Crystal record: CdCoGaO4 (Pnma)

The starting structure is that of CaGa2O4 (Pnma), with the Ga on one of its sites replaced by Co, and Ca replaced by Cd.

Method
VASP relaxed the atoms and the lattice in PBE+U, with PBE PAW potentials (O, Co, Ga_d, Cd), a 520 eV cutoff, Gaussian smearing of 0.05 eV, U = 3.32 eV on Co d and 3×8×2 k-points along the computed cell's own vectors. r2SCAN was run once at that geometry, with no U, from the same starting spins. The spins are collinear and spin–orbit coupling is left out, so no moment has an orbital part. An atom's moment is the part within a sphere round it, so the atoms' moments needn't add up to the cell's.

Computing times, on virtual CPUs of a shared Intel Xeon server
Method | k-points | Work | Runs | Total CPU time
PBE+U (VASP) | 3×8×2 | 1 cell of 28 atoms, relaxed | 16 | 15 h
r2SCAN (VASP) | 3×8×2 | 1 cell of 28 atoms, fixed geometry | 1 | 81 min
A total includes any relaxation, mostly from another method's geometry, and further runs for band edges, spin states, other properties or references, whose cells and meshes can differ.

The PBE+U formation energy is against the pure elements, each relaxed by the same method but with no U on Co. It includes the fitted corrections of Wang et al. (2021) that the Materials Project uses: −0.687 eV for each O and −1.638 eV for each Co. In a test on known compounds, such values lay typically 0.05 eV per atom from measured enthalpies, and over 0.18 in one case of ten. It doesn't show whether the crystal is stable against other compounds.

Results
Property | Method and value
Net spin moment of the 28-atom cell | PBE+U gives 0.00 μB, r2SCAN gives 0.00 μB
Formation energy | PBE+U gives −1.614 eV/atom
Volume | PBE+U gives 10.20 Å³ per atom

In PBE+U the state given has no atom with a moment of 0.1 μB or more, and a gap at the computed k-points. Its spins started with sizes of 0.6 μB on Co. The crystal was first relaxed from a start with parallel spins, and two other patterns of signs were then tried at that geometry. Both ended with much the same moments as the first. An order that wasn't tried may lie lower. The same was done from high starting moments on Co, which ended 42 meV per atom higher, with up to 3.1 μB on Co. The relaxation kept the symmetry of the atoms and their starting spins. Any distortions of under 0.02 Å were then averaged out.

Structure
The crystal is orthorhombic, Pnma (No. 62), with a = 9.077 Å, b = 2.952 Å, c = 10.655 Å. These and the sites are of the conventional cell, and the computed one has 28 atoms.

Element | Site | Position | Spin moment in PBE+U (μB) | Spin moment in r2SCAN (μB)
O | 4c | 0.0808, 1/4, 0.0737 | 0.00 | 0.00
O | 4c | 0.0244, 3/4, 0.2933 | 0.00 | 0.00
O | 4c | 0.3888, 1/4, 0.0215 | 0.00 | 0.00
O | 4c | 0.2891, 1/4, 0.3438 | 0.00 | 0.00
Co | 4c | 0.0781, 1/4, 0.4031 | 0.00 | 0.00
Ga | 4c | 0.0684, 1/4, 0.8863 | 0.00 | 0.00
Cd | 4c | 0.2436, 1/4, 0.6593 | 0.00 | 0.00